Relaxed structures: BaSr2Ru3O9

Biaxial strain was applied to BaSr2Ru3O9 in the (100) plane. Positive strain is tensile. Indices refer to the conventional cell of the ordered crystal (Cmmm). On the cubic axes of the simpler crystal in which Sr and Ba aren't told apart, (100) is of the type {110}. The atoms and the rest of the lattice relaxed, so that the only stress is the imposed one.

BaSr2Ru3O9 (Cmmm), spin-polarized, unstable to distortion according to a learned potential, relaxed in MS2 (VASP):
{"group": "Cmmm", "cell": {"a": 5.598, "b": 16.781, "c": 3.969}, "sites": [["Ba", "2d", 0, 0, 0.5], ["O", "2c", 0, 0.5, 0.5], ["O", "4e", 0.25, 0.25, 0], ["O", "4j", 0, 0.1703, 0.5], ["O", "8p", 0.2441, 0.4141, 0], ["Ru", "2b", 0, 0.5, 0], ["Ru", "4i", 0, 0.1674, 0], ["Sr", "4j", 0, 0.3325, 0.5]]}

BaSr2Ru3O9 (Cmmm), -1.5% biaxial strain in the (100) plane, spin-polarized, relaxed in PBE (VASP):
{"group": "Cmmm", "cell": {"a": 5.709, "b": 16.653, "c": 3.943}, "sites": [["Ba", "2d", 0, 0, 0.5], ["O", "2c", 0, 0.5, 0.5], ["O", "4e", 0.25, 0.25, 0], ["O", "4j", 0, 0.171, 0.5], ["O", "8p", 0.2442, 0.4139, 0], ["Ru", "2b", 0, 0.5, 0], ["Ru", "4i", 0, 0.1673, 0], ["Sr", "4j", 0, 0.3325, 0.5]]}

BaSr2Ru3O9 (Cmmm), -3% biaxial strain in the (100) plane, spin-polarized, relaxed in PBE (VASP):
{"group": "Cmmm", "cell": {"a": 5.786, "b": 16.399, "c": 3.883}, "sites": [["Ba", "2d", 0, 0, 0.5], ["O", "2c", 0, 0.5, 0.5], ["O", "4e", 0.25, 0.25, 0], ["O", "4j", 0, 0.1712, 0.5], ["O", "8p", 0.2441, 0.4136, 0], ["Ru", "2b", 0, 0.5, 0], ["Ru", "4i", 0, 0.1675, 0], ["Sr", "4j", 0, 0.3328, 0.5]]}

BaSr2Ru3O9 (Cmmm), -4.5% biaxial strain in the (100) plane, spin-polarized, relaxed in PBE (VASP):
{"group": "Cmmm", "cell": {"a": 5.873, "b": 16.145, "c": 3.823}, "sites": [["Ba", "2d", 0, 0, 0.5], ["O", "2c", 0, 0.5, 0.5], ["O", "4e", 0.25, 0.25, 0], ["O", "4j", 0, 0.1701, 0.5], ["O", "8p", 0.2422, 0.4136, 0], ["Ru", "2b", 0, 0.5, 0], ["Ru", "4i", 0, 0.1676, 0], ["Sr", "4j", 0, 0.333, 0.5]]}

BaSr2Ru3O9 (Cmmm), -4.5% biaxial strain in the (100) plane, other dimensions held, spin-polarized, relaxed in PBE (VASP):
{"group": "Cmmm", "cell": {"a": 5.638, "b": 16.145, "c": 3.823}, "sites": [["Ba", "2d", 0, 0, 0.5], ["O", "2c", 0, 0.5, 0.5], ["O", "4e", 0.25, 0.25, 0], ["O", "4j", 0, 0.1706, 0.5], ["O", "8p", 0.2427, 0.4135, 0], ["Ru", "2b", 0, 0.5, 0], ["Ru", "4i", 0, 0.1674, 0], ["Sr", "4j", 0, 0.3326, 0.5]]}
